Computed properties of Cd4Hg2SeSTe4 (C222)

Cd4Hg2SeSTe4 was modelled from Cd2HgSTe2 (I-4m2; itself made from CdTe by substitution) by replacing 50% of the S by Se in an ordered pattern.

r2SCAN: meta-GGA DFT (VASP), gave the structure
HSE06: hybrid DFT (VASP), at the r2SCAN geometry
PBEsol: plane-wave DFT (VASP), relaxed for itself

Computing times, on virtual CPUs of a shared Intel Xeon server
Method | k-points | One run
r2SCAN (VASP) | 4×4×4 | 4 min on 4 CPUs
PBEsol (VASP) | 4×4×4 | 5 min on 1 CPU
revTPSS (VASP) | 4×4×4 | 7.3 min on 2 CPUs
HSE06 (VASP) | 2×2×2 | 5.5 min on 4 CPUs
r2SCANh (VASP) | 2×2×2 | 5.7 min on 4 CPUs
One run is the wall time to compute the 12-atom cell from scratch, at fixed geometry with those k-points, plus any analysis of its bands, orbitals and charges, which differs between methods.

Spin-orbit coupling is left out of the properties listed below, though the crystal holds Hg and Te. The formation energy's elemental references include the S8 molecule.

Property | r2SCAN | HSE06 | PBEsol
Band gap (eV) | 0.36 | 0.78 | 0.00
Formation energy (eV/atom) | −0.486 | n/a | −0.348
Volume per atom (Å³) | 32.46 | n/a | 31.61
Bulk modulus (GPa) | 45 | n/a | 46
Harmonic-mean electron mass (m_e) | 0.042 | n/a | n/a
Harmonic-mean hole mass (m_e) | 0.11 | n/a | n/a

In r2SCAN the valence edge is mainly Te p; the conduction edge is mainly Cd s, Hg s and Te s.

At 0 K, PBEsol finds no imaginary vibration at the zone centre.

data_Cd4Hg2SeSTe4
_symmetry_space_group_name_H-M 'C222'
_symmetry_Int_Tables_number 21
_cell_length_a 6.403
_cell_length_b 19.005
_cell_length_c 6.403
_cell_angle_alpha 90
_cell_angle_beta 90
_cell_angle_gamma 90
loop_
_atom_site_label
_atom_site_fract_x
_atom_site_fract_y
_atom_site_fract_z
Se1 0 0.5 0.5
S1 0 0 0
Cd1 0.2444 0.0725 0.2421
Te1 0 0.16 0.5
Te2 0 0.3384 0
Hg1 0.25 0.25 0.7456

Cd has 1 S at 2.60, 1 Se at 2.70 and 2 Te at 2.82 Å; Hg has 4 Te at 2.82 to 2.84 Å.